In2SbBr (Cm)

This crystal was modelled from Ga2SbBr (Cm; itself made from GaTe by substitution) by replacing Ga by In.

How was it computed?
Our DFT code relaxed the cell in PBE+D3(BJ), with our DFT code's soft PAW datasets, plane waves to 420 eV, Gaussian smearing of 0.02 eV. That geometry also served for the hybrid HSE06@PBE (GPAW).

Computing times, on virtual CPUs of a shared Intel Xeon (Granite Rapids) server
Method | k-points | One run
PBE+D3(BJ) (our DFT code) | 6×6×3 | 3.3 min on 2 CPUs
r2SCAN+D3(BJ) (our DFT code) | 6×6×3 | 2.6 min on 2 CPUs
HSE06@PBE (GPAW) | 3×3×2 | not given
One run is the wall time to compute the 12-atom cell from scratch, at fixed geometry with those k-points, plus any analysis of its bands, orbitals and charges, which differs between methods.

The HSE06@PBE k-mesh misses a band edge, which was reached by a step of 0.31 eV along the PBE+D3(BJ) bands. The formation energy's elemental references include the Br2 molecule.

Where are the atoms?
data_In2SbBr
_symmetry_space_group_name_H-M 'Cm'
_symmetry_Int_Tables_number 8
_cell_length_a 16.278
_cell_length_b 4.622
_cell_length_c 10.727
_cell_angle_alpha 90
_cell_angle_beta 102.02
_cell_angle_gamma 90
loop_
_atom_site_label
_atom_site_fract_x
_atom_site_fract_y
_atom_site_fract_z
In1 0.1059 0 0.4472
In2 0.8152 0 0.5633
In3 0.2609 0 0.3351
In4 0.721 0 0.7779
In5 0.5972 0 0.0633
In6 0.4475 0 0.8669
Br1 0.2085 0 0.0661
Br2 0.8628 0 0.3017
Br3 0.4386 0 0.6056
Sb1 0.8764 0 0.9549
Sb2 0.1203 0 0.7143
Sb3 0.5458 0 0.3037

What does the calculation predict?
Property | Method and value
Band gap (eV) | PBE+D3(BJ) gives 0.39, HSE06@PBE gives 0.67
Formation energy (eV/atom) | PBE+D3(BJ) gives −0.244
Volume per atom (Å³) | PBE+D3(BJ) gives 32.89
Bulk modulus (GPa) | PBE+D3(BJ) gives 16

In PBE+D3(BJ) the gap is nearly direct. The machine-learned potential PET-OMAD-S+D3(BJ) has no result, as it relaxes the crystal to another structure.

What is known of its stability?
At 0 K, PBE+D3(BJ) finds no imaginary vibration at the zone centre.